Relaxed structures: Al

Superlattices of Al and Ti were built with (001) interfaces. Each has n planes of Al and then n of Ti, and n was varied. Each stands free: its atoms and lattice relaxed, so the two kinds of layer share one in-plane lattice. The two pure crystals are given unstrained, in the same structure.

Al (Fm-3m), relaxed in PW91 (Quantum ESPRESSO):
{"group": "Fm-3m", "cell": {"a": 4.051}, "sites": [["Al", "4a", 0, 0, 0]]}

TiAl (P4/mmm), 1 + 1 superlattice, relaxed in PBEsol (VASP):
{"group": "P4/mmm", "cell": {"a": 2.797, "c": 4.031}, "sites": [["Al", "1d", 0.5, 0.5, 0.5], ["Ti", "1a", 0, 0, 0]]}

TiAl (P4/mmm), 1 + 1 superlattice, relaxed in PW91 (Quantum ESPRESSO):
{"group": "P4/mmm", "cell": {"a": 2.824, "c": 4.072}, "sites": [["Al", "1d", 0.5, 0.5, 0.5], ["Ti", "1a", 0, 0, 0]]}

TiAl (P4/mmm), 1 + 1 superlattice, relaxed in LAK (VASP):
{"group": "P4/mmm", "cell": {"a": 2.834, "c": 4.095}, "sites": [["Al", "1d", 0.5, 0.5, 0.5], ["Ti", "1a", 0, 0, 0]]}

TiAl (P4/nmm), 2 + 2 superlattice, relaxed in PBEsol (VASP):
{"group": "P4/nmm", "origin": 2, "cell": {"a": 2.806, "c": 8.176}, "sites": [["Al", "2c", 0.25, 0.25, 0.6257], ["Ti", "2c", 0.25, 0.25, 0.1266]]}

TiAl (P4/mmm), 3 + 3 superlattice, relaxed in PBEsol (VASP):
{"group": "P4/mmm", "cell": {"a": 2.799, "c": 12.507}, "sites": [["Al", "1b", 0, 0, 0.5], ["Al", "2h", 0.5, 0.5, 0.3301], ["Ti", "1c", 0.5, 0.5, 0], ["Ti", "2g", 0, 0, 0.1649]]}
